Relaxed structures: PtPd5Cu6

Films of PtPd5Cu6 with (010) faces were cut to different thicknesses. Each has the bulk's composition, and bare surfaces. Indices refer to the conventional cell of the ordered crystal (Cmmm). On the cubic axes of the simpler crystal in which Pd and Pt aren't told apart, (010) is of the type {110}. The in-plane lattice was held at the bulk's, and all atoms relaxed.

PtPd5Cu6 (Cmmm), relaxed in PBEsol:
{"group": "Cmmm", "cell": {"a": 4.193, "b": 12.586, "c": 5.922}, "sites": [["Cu", "4l", 0, 0.5, 0.2495], ["Cu", "8n", 0, 0.1665, 0.2503], ["Pd", "2a", 0, 0, 0], ["Pd", "4i", 0, 0.3324, 0], ["Pd", "4j", 0, 0.3332, 0.5], ["Pt", "2d", 0, 0, 0.5]]}

The (010) surface of PtPd5Cu6 (Cmmm), 6.3 Å film, relaxed in r2SCAN:
12
Lattice="5.9538 0.0001 0 0 4.2191 0 0 0 17.2207" pbc="T T F"
Pd 0 0 6.512
Pd 2.977 0 6.529
Cu 1.489 2.11 6.527
Cu 4.464 2.11 6.527
Cu 1.481 0 8.61
Cu 4.473 0 8.61
Pd 0 2.11 8.61
Pt 2.977 2.11 8.61
Pd 0 0 10.708
Pd 2.977 0 10.691
Cu 1.489 2.11 10.694
Cu 4.464 2.11 10.694

The (010) surface of PtPd5Cu6 (Cmmm), 6.3 Å film, relaxed in PBEsol:
12
Lattice="5.9142 0.0001 0 0 4.1962 0 0 0 17.2207" pbc="T T F"
Pd 0 0 6.526
Cu 1.478 2.098 6.526
Cu 4.436 2.098 6.526
Pd 2.957 0 6.552
Cu 1.466 0 8.61
Cu 4.449 0 8.61
Pd 0 2.098 8.61
Pt 2.957 2.098 8.61
Pd 0 0 10.695
Pd 2.957 0 10.669
Cu 1.478 2.098 10.694
Cu 4.436 2.098 10.694

The (010) surface of PtPd5Cu6 (Cmmm), 12.6 Å film, relaxed in r2SCAN:
24
Lattice="5.9538 0.0001 0 0 4.2191 0 0 0 23.5172" pbc="T T F"
Pd 0 0 6.497
Pd 2.977 0 6.502
Cu 1.487 2.11 6.517
Cu 4.467 2.11 6.517
Cu 1.487 0 8.583
Cu 4.467 0 8.583
Pd 0 2.11 8.609
Pt 2.977 2.11 8.603
Pd 0 0 10.708
Pd 2.977 0 10.695
Cu 1.493 2.11 10.711
Cu 4.461 2.11 10.711
Cu 1.493 0 12.806
Cu 4.461 0 12.806
Pd 0 2.11 12.809
Pd 2.977 2.11 12.822
Pd 0 0 14.908
Pt 2.977 0 14.914
Cu 1.487 2.11 14.935
Cu 4.467 2.11 14.935
Cu 1.487 0 17
Cu 4.467 0 17
Pd 0 2.11 17.02
Pd 2.977 2.11 17.015

The (010) surface of PtPd5Cu6 (Cmmm), 12.6 Å film, relaxed in PBEsol:
24
Lattice="5.9142 0.0001 0 0 4.1962 0 0 0 23.5172" pbc="T T F"
Pd 0 0 6.539
Cu 1.477 2.098 6.524
Cu 4.438 2.098 6.524
Pd 2.957 0 6.552
Cu 1.472 0 8.616
Cu 4.442 0 8.616
Pd 0 2.098 8.614
Pt 2.957 2.098 8.608
Pd 0 0 10.725
Pd 2.957 0 10.71
Cu 1.482 2.098 10.706
Cu 4.432 2.098 10.706
Cu 1.482 0 12.812
Cu 4.432 0 12.812
Pd 0 2.098 12.792
Pd 2.957 2.098 12.807
Pd 0 0 14.904
Pt 2.957 0 14.909
Cu 1.472 2.098 14.901
Cu 4.442 2.098 14.901
Cu 1.477 0 16.994
Cu 4.438 0 16.994
Pd 0 2.098 16.978
Pd 2.957 2.098 16.965

The (010) surface of PtPd5Cu6 (Cmmm), 18.9 Å film, relaxed in r2SCAN:
36
Lattice="5.9538 0.0001 0 0 4.2191 0 0 0 29.8136" pbc="T T F"
Pd 0 0 6.483
Pd 2.977 0 6.489
Cu 1.486 2.11 6.495
Cu 4.468 2.11 6.495
Cu 1.487 0 8.57
Cu 4.467 0 8.57
Pd 0 2.11 8.588
Pt 2.977 2.11 8.579
Pd 0 0 10.696
Pd 2.977 0 10.684
Cu 1.493 2.11 10.687
Cu 4.461 2.11 10.687
Cu 1.49 0 12.798
Cu 4.463 0 12.798
Pd 0 2.11 12.785
Pd 2.977 2.11 12.794
Pd 0 0 14.907
Pt 2.977 0 14.907
Cu 1.488 2.11 14.907
Cu 4.465 2.11 14.907
Cu 1.49 0 17.015
Cu 4.463 0 17.015
Pd 0 2.11 17.029
Pd 2.977 2.11 17.02
Pd 0 0 19.118
Pd 2.977 0 19.129
Cu 1.493 2.11 19.127
Cu 4.461 2.11 19.127
Cu 1.487 0 21.244
Cu 4.467 0 21.244
Pd 0 2.11 21.226
Pt 2.977 2.11 21.235
Pd 0 0 23.331
Pd 2.977 0 23.325
Cu 1.486 2.11 23.319
Cu 4.468 2.11 23.319

The (010) surface of PtPd5Cu6 (Cmmm), 18.9 Å film, relaxed in PBEsol:
36
Lattice="5.9142 0.0001 0 0 4.1962 0 0 0 29.8136" pbc="T T F"
Pd 0 0 6.539
Cu 1.475 2.098 6.525
Cu 4.439 2.098 6.525
Pd 2.957 0 6.553
Cu 1.472 0 8.615
Cu 4.442 0 8.615
Pd 0 2.098 8.616
Pt 2.957 2.098 8.607
Pd 0 0 10.724
Pd 2.957 0 10.71
Cu 1.483 2.098 10.707
Cu 4.431 2.098 10.707
Cu 1.48 0 12.81
Cu 4.434 0 12.81
Pd 0 2.098 12.795
Pd 2.957 2.098 12.808
Pd 0 0 14.907
Pt 2.957 0 14.907
Cu 1.475 2.098 14.907
Cu 4.44 2.098 14.907
Cu 1.48 0 17.003
Cu 4.434 0 17.003
Pd 0 2.098 17.018
Pd 2.957 2.098 17.006
Pd 0 0 19.09
Pd 2.957 0 19.104
Cu 1.483 2.098 19.107
Cu 4.431 2.098 19.107
Cu 1.472 0 21.199
Cu 4.442 0 21.199
Pd 0 2.098 21.198
Pt 2.957 2.098 21.207
Pd 0 0 23.275
Pd 2.957 0 23.261
Cu 1.475 2.098 23.289
Cu 4.439 2.098 23.289
